Relaxed structures: Cs2TiF6

Biaxial strain was applied to Cs2TiF6 in the (0001) plane. Positive strain is tensile. The atoms and the rest of the lattice relaxed, so that the only stress is the imposed one.

Cs2TiF6 (P-3m1), relaxed in WC (SIESTA):
{"group": "P-3m1", "cell": {"a": 6.138, "c": 4.96}, "sites": [["Cs", "2d", "1/3", "2/3", 0.7085], ["F", "6i", 0.1468, 0.2935, 0.2122], ["Ti", "1a", 0, 0, 0]]}

Cs2TiF6 (P-3m1), -1.5% biaxial strain in the (0001) plane, relaxed in PBEsol (Quantum ESPRESSO):
{"group": "P-3m1", "cell": {"a": 6.058, "c": 5.077}, "sites": [["Cs", "2d", "1/3", "2/3", 0.6958], ["F", "6i", 0.1477, 0.2953, 0.2083], ["Ti", "1a", 0, 0, 0]]}

Cs2TiF6 (P-3m1), -1.5% biaxial strain in the (0001) plane, relaxed in WC (SIESTA):
{"group": "P-3m1", "cell": {"a": 6.046, "c": 5.036}, "sites": [["Cs", "2d", "1/3", "2/3", 0.7039], ["F", "6i", 0.1485, 0.297, 0.2099], ["Ti", "1a", 0, 0, 0]]}

Cs2TiF6 (P-3m1), -0.75% biaxial strain in the (0001) plane, relaxed in PBEsol (Quantum ESPRESSO):
{"group": "P-3m1", "cell": {"a": 6.104, "c": 5.037}, "sites": [["Cs", "2d", "1/3", "2/3", 0.6974], ["F", "6i", 0.1468, 0.2936, 0.2096], ["Ti", "1a", 0, 0, 0]]}

Cs2TiF6 (P-3m1), -0.75% biaxial strain in the (0001) plane, relaxed in WC (SIESTA):
{"group": "P-3m1", "cell": {"a": 6.092, "c": 5.004}, "sites": [["Cs", "2d", "1/3", "2/3", 0.7065], ["F", "6i", 0.1476, 0.2953, 0.2107], ["Ti", "1a", 0, 0, 0]]}

Cs2TiF6 (P-3m1), +0.75% biaxial strain in the (0001) plane, relaxed in PBEsol (Quantum ESPRESSO):
{"group": "P-3m1", "cell": {"a": 6.197, "c": 4.962}, "sites": [["Cs", "2d", "1/3", "2/3", 0.702], ["F", "6i", 0.1451, 0.2902, 0.2118], ["Ti", "1a", 0, 0, 0]]}

Cs2TiF6 (P-3m1), +0.75% biaxial strain in the (0001) plane, relaxed in WC (SIESTA):
{"group": "P-3m1", "cell": {"a": 6.184, "c": 4.928}, "sites": [["Cs", "2d", "1/3", "2/3", 0.7105], ["F", "6i", 0.1459, 0.2918, 0.2131], ["Ti", "1a", 0, 0, 0]]}

Cs2TiF6 (P-3m1), +1.5% biaxial strain in the (0001) plane, relaxed in PBEsol (Quantum ESPRESSO):
{"group": "P-3m1", "cell": {"a": 6.243, "c": 4.929}, "sites": [["Cs", "2d", "1/3", "2/3", 0.7037], ["F", "6i", 0.1442, 0.2885, 0.2127], ["Ti", "1a", 0, 0, 0]]}

Cs2TiF6 (P-3m1), +1.5% biaxial strain in the (0001) plane, relaxed in WC (SIESTA):
{"group": "P-3m1", "cell": {"a": 6.23, "c": 4.896}, "sites": [["Cs", "2d", "1/3", "2/3", 0.7121], ["F", "6i", 0.1451, 0.2901, 0.214], ["Ti", "1a", 0, 0, 0]]}

Cs2TiF6 (P-3m1), +1.5% biaxial strain in the (0001) plane, other dimensions held, relaxed in PBEsol (Quantum ESPRESSO):
{"group": "P-3m1", "cell": {"a": 6.243, "c": 4.997}, "sites": [["Cs", "2d", "1/3", "2/3", 0.7033], ["F", "6i", 0.1441, 0.2883, 0.2104], ["Ti", "1a", 0, 0, 0]]}

Cs2TiF6 (P-3m1), +1.5% biaxial strain in the (0001) plane, other dimensions held, relaxed in WC (SIESTA):
{"group": "P-3m1", "cell": {"a": 6.23, "c": 4.963}, "sites": [["Cs", "2d", "1/3", "2/3", 0.7115], ["F", "6i", 0.1449, 0.2899, 0.2117], ["Ti", "1a", 0, 0, 0]]}
